Relaxed structures: GeTiO4

In GeTiO4, a fraction x of the Ge atoms was replaced by Sn. Every composition used one cell of 12 atoms with 2 of these sites, and the atoms and the lattice relaxed.

SnTiO4 (Pmmm), unstable to distortion according to a learned potential, relaxed in PBEsol:
{"group": "Pmmm", "cell": {"a": 3.072, "b": 6.631, "c": 6.644}, "sites": [["O", "2m", 0, 0.2956, 0], ["O", "2n", 0, 0.1855, 0.5], ["O", "2s", 0.5, 0, 0.193], ["O", "2t", 0.5, 0.5, 0.3038], ["Sn", "1f", 0.5, 0.5, 0], ["Sn", "1g", 0, 0.5, 0.5], ["Ti", "1a", 0, 0, 0], ["Ti", "1d", 0.5, 0, 0.5]]}
